Y5AgSe3S (Cm)

Y5AgSe3S was derived from Y5AgSe4 (C2/m) by replacing 25% of the Se by S in an ordered pattern.

How was it computed?
VASP relaxed the cell in r2SCAN, with PBE PAW potentials (S, Se, Y_sv, Ag), a 450 eV cutoff, Gaussian smearing of 0.1 eV. A copy was also relaxed with PBEsol (GPAW).

Computing times, on virtual CPUs of a shared Intel Xeon server
Method | k-points | One run
r2SCAN (VASP) | 9×9×9 | not given
PBEsol (GPAW) | 9×9×9 | 13 min on 8 CPUs
One run is the wall time to compute the 10-atom cell from scratch, at fixed geometry with those k-points, plus any analysis of its bands, orbitals and charges, which differs between methods.

The formation energy's elemental references include the S8 molecule. The density of states is a broadened average over interpolated bands, and can be 20% or more from the value at the Fermi level itself. The k-mesh alone can make changes of about 3% in the density of states, so its trend here is hardly resolved.

Where are the atoms?
data_Y5AgSe3S
_symmetry_space_group_name_H-M 'Cm'
_symmetry_Int_Tables_number 8
_cell_length_a 13.651
_cell_length_b 4.006
_cell_length_c 10.094
_cell_angle_alpha 90
_cell_angle_beta 120.12
_cell_angle_gamma 90
loop_
_atom_site_label
_atom_site_fract_x
_atom_site_fract_y
_atom_site_fract_z
S1 0.8016 0 0.204
Se1 0.1961 0 0.794
Se2 0.6041 0 0.4039
Se3 0.3996 0 0.5953
Y1 0.996 0 0.4904
Y2 0.8024 0 0.7036
Y3 0.2024 0 0.2936
Y4 0.6056 0 0.9075
Y5 0.3939 0 0.1053
Ag1 0.9983 0 0.0025

What does the calculation predict?
Property | Method and value
Formation energy (eV/atom) | r2SCAN gives −1.728, PBEsol gives −1.599
Volume per atom (Å³) | r2SCAN gives 23.87, PBEsol gives 22.82
Density of states within 0.4 eV of E_F (states/eV per atom) | r2SCAN gives 0.47, PBEsol gives 0.50

It has no band gap in r2SCAN, and the states at the Fermi level are mainly Y d.

What is known of its stability?
At 0 K, the machine-learned potential PET-MAD-S 1.6 finds no imaginary vibration in a supercell of 80 atoms. Its r2SCAN energy of mixing from Y5AgSe4 and Y5AgS4 in the C2/m structure is +4 meV/atom.